Trigonal In4GaAlAs6 from first principles

In4GaAlAs6 was built from In4GaAlN6 (P3m1; itself made from InN by substitution) by replacing N by As.

How was it computed?
We optimised the atoms and lattice with plane-wave PBEsol, keeping the symmetry. We then ran the hybrid PBE0 on the result. For comparison we relaxed it with the machine-learned potential PET-OMAD-S.

Computing times, on virtual CPUs of a shared Intel Xeon (Granite Rapids) server
Method | k-points | One run
PBEsol | 8×8×2 | 3.1 min on 1 CPU
PBE0 | 4×4×1 | 4.6 min on 2 CPUs
PET-OMAD-S | n/a | under 1 s on 1 CPU
One run is the wall time to compute the 12-atom cell from scratch, at fixed geometry with those k-points, plus any analysis of its bands, orbitals and charges, which differs between methods.

Where are the atoms?
data_In4GaAlAs6
_symmetry_space_group_name_H-M 'P3m1'
_symmetry_Int_Tables_number 156
_cell_length_a 4.193
_cell_length_b 4.193
_cell_length_c 20.755
_cell_angle_alpha 90
_cell_angle_beta 90
_cell_angle_gamma 120
loop_
_atom_site_label
_atom_site_fract_x
_atom_site_fract_y
_atom_site_fract_z
As1 0.3333 0.6667 0.2974
As2 0 0 0.1251
As3 0.3333 0.6667 0.6263
As4 0 0 0.4706
As5 0.3333 0.6667 0.9528
As6 0 0 0.7803
Al1 0 0 0.6617
Ga1 0.3333 0.6667 0.507
In1 0.3333 0.6667 0.1708
In2 0 0 0.9984
In3 0 0 0.3433
In4 0.3333 0.6667 0.8262

What does the calculation predict?
Band gap (eV): PBEsol gives 0.00, PBE0 gives 1.19
Formation energy (eV/atom): PBEsol gives −0.224, PET-OMAD-S gives −0.230
Volume per atom (Å³): PBEsol gives 26.34, PET-OMAD-S gives 26.43
Bulk modulus (GPa): PBEsol gives 59, PET-OMAD-S gives 56
Highest TO phonon at Γ (cm⁻¹): PBEsol gives 349, PET-OMAD-S gives 341

It has no band gap in PBEsol.

What is known of its stability?
At 0 K, PBEsol finds no imaginary vibration at the zone centre.